GeTa2C2Sn (P3m1)

This crystal was derived from GeSi2C2Sn (P3m1; itself made from SiC by substitution) by replacing Si by Ta.

Method
LDA: plane-wave DFT (Quantum ESPRESSO), gave the structure
PET-MAD-S 1.6: machine-learned potential, relaxed for itself
LAK: meta-GGA DFT (VASP), at the LDA geometry

Computing times, on virtual CPUs of a shared server
Method | k-points | One run
LDA (Quantum ESPRESSO) | 12×12×4 | 2.2 min on 8 CPUs
LAK (VASP) | 12×12×4 | not given
PET-MAD-S 1.6 | n/a | under 1 s on 1 CPU
One run is the wall time to compute the 6-atom cell from scratch, at fixed geometry with those k-points, plus any analysis of its bands, orbitals and charges, which differs between methods.

A machine-learned potential finds that this structure, once disturbed, distorts and gains at least 14 meV per atom. The density of states is a broadened average over interpolated bands, and can be 20% or more from the value at the Fermi level itself. The formation energy's elemental references include diamond-cubic C.

Structure
data_GeTa2C2Sn
_symmetry_space_group_name_H-M 'P3m1'
_symmetry_Int_Tables_number 156
_cell_length_a 3.362
_cell_length_b 3.362
_cell_length_c 10.05
_cell_angle_alpha 90
_cell_angle_beta 90
_cell_angle_gamma 120
loop_
_atom_site_label
_atom_site_fract_x
_atom_site_fract_y
_atom_site_fract_z
C1 0 0 0.9706
C2 0.3333 0.6667 0.7086
Ta1 0 0 0.1731
Ta2 0.3333 0.6667 0.9153
Ge1 0.6667 0.3333 0.3594
Sn1 0.6667 0.3333 0.6229

Properties
Formation energy (eV/atom): LDA gives 0.400, PET-MAD-S 1.6 gives 0.296
Volume per atom (Å³): LDA gives 16.40, PET-MAD-S 1.6 gives 17.05
Bulk modulus (GPa): PET-MAD-S 1.6 gives 141
Density of states at E_F (states/eV per atom): LDA gives 0.55, LAK gives 0.47

It has no band gap in LDA, and the states at the Fermi level are mainly Ta d.

Stability
At 0 K, PET-MAD-S 1.6 finds it unstable, with imaginary vibration in a supercell of 24 atoms (down to 68i cm⁻¹). In LDA it is unstable against its elements.